Orthorhombic SrCu2GaSn from first principles

SrCu2GaSn was built from SrAg2GaSn (Imm2) by replacing Ag by Cu.

We optimised the atoms and lattice with plane-wave PBEsol, keeping the symmetry. For comparison we relaxed it with the hybrid HSE06, the machine-learned potential PET-MAD-S 1.6 and r2SCAN.

Computing times, on virtual CPUs of a shared AMD EPYC server
Method | k-points | One run
PBEsol | 10×10×10 | 71 s on 1 CPU
r2SCAN | 10×10×10 | 76 s on 1 CPU
HSE06 | 8×8×8 | 67 s on 6 CPUs
PET-MAD-S 1.6 | n/a | under 1 s on 1 CPU
One run is the wall time to compute the 5-atom cell from scratch, at fixed geometry with those k-points, plus any analysis of its bands, orbitals and charges, which differs between methods.

HSE06 tends to make a metal's bands too wide and its moments too large, so a GGA is often nearer to measurement. The density of states is a broadened average over interpolated bands, and can be 20% or more from the value at the Fermi level itself.

Property | PBEsol | HSE06 | PET-MAD-S 1.6 | r2SCAN
Formation energy (eV/atom) | −0.274 | −0.288 | −0.295 | −0.278
Volume per atom (Å³) | 19.85 | 20.98 | 20.32 | 20.41
Bulk modulus (GPa) | 70 | n/a | 63 | 68
Density of states at E_F (states/eV per atom) | 0.48 | 0.41 | n/a | 0.46
Shear modulus (GPa) | 31 | n/a | 33 | 32
Debye temperature from elasticity (K) | 265 | n/a | 271 | 267
Highest phonon at Γ (cm⁻¹) | 212 | 199 | 202 | 203

It has no band gap in PBEsol. It has none in HSE06 either.

At 0 K, PBEsol finds no imaginary vibration at the zone centre.

data_SrCu2GaSn
_symmetry_space_group_name_H-M 'Imm2'
_symmetry_Int_Tables_number 44
_cell_length_a 4.246
_cell_length_b 4.247
_cell_length_c 11.007
_cell_angle_alpha 90
_cell_angle_beta 90
_cell_angle_gamma 90
loop_
_atom_site_label
_atom_site_fract_x
_atom_site_fract_y
_atom_site_fract_z
Ga1 0 0 0.6047
Sr1 0 0 0.9972
Cu1 0 0 0.3845
Cu2 0 0.5 0.2428
Sn1 0.5 0 0.2557